Sr2Ca2Al6O13 (Fmm2)

This crystal was modelled from Ca4Al6O13 (I-43m) by replacing 50% of the Ca by Sr in an ordered pattern.

We optimised the atoms and lattice with plane-wave PBEsol in Quantum ESPRESSO, keeping the symmetry. We then ran the hybrid PBE0@PBE (GPAW) on the result. For comparison we relaxed it with the machine-learned potential SevenNet-l3i5.

Computing times, on virtual CPUs of a shared server
Method | k-points | One run
PBEsol (Quantum ESPRESSO) | 3×3×3 | 4.1 min on 4 CPUs
r2SCAN (VASP) | 3×3×3 | not given
PBE0@PBE (GPAW) | 2×2×2 | not given
SevenNet-l3i5 | n/a | 1.3 s on 1 CPU
One run is the wall time to compute the 23-atom cell from scratch, at fixed geometry with those k-points, plus any analysis of its bands, orbitals and charges, which differs between methods.

{"space_group": "Fmm2 (No. 42)", "abc_angstrom": [12.505, 12.718, 8.935], "angles": [90, 90, 90], "sites": [["O", "4a", 0, 0, 0.023], ["O", "16e", 0.138, 0.2195, 0.3564], ["O", "8c", 0, 0.361, 0.0812], ["O", "16e", 0.2765, 0.1354, 0.1401], ["O", "8d", 0.1452, 0, 0.4119], ["Al", "16e", 0.1265, 0.1236, 0.4972], ["Al", "8b", 0.25, 0.25, 0.246], ["Ca", "8d", 0.1569, 0, 0.1615], ["Sr", "8c", 0, 0.347, 0.3506]]}

At 0 K, SevenNet-l3i5 finds no imaginary vibration at the zone centre. Its PBEsol energy of mixing from Ca4Al6O13 and Sr4Al6O13 in the I-43m structure is +4 meV/atom.

Property | Method and value
Band gap (eV) | PBEsol gives 3.57, PBE0@PBE gives 5.94
Formation energy (eV/atom) | PBEsol gives −3.058, SevenNet-l3i5 gives −3.034
Volume per atom (Å³) | PBEsol gives 15.45, SevenNet-l3i5 gives 15.92
Bulk modulus (GPa) | SevenNet-l3i5 gives 86
Harmonic-mean electron mass (m_e) | PBEsol gives 0.453

In PBEsol the gap is nearly direct; the valence edge is mainly O p.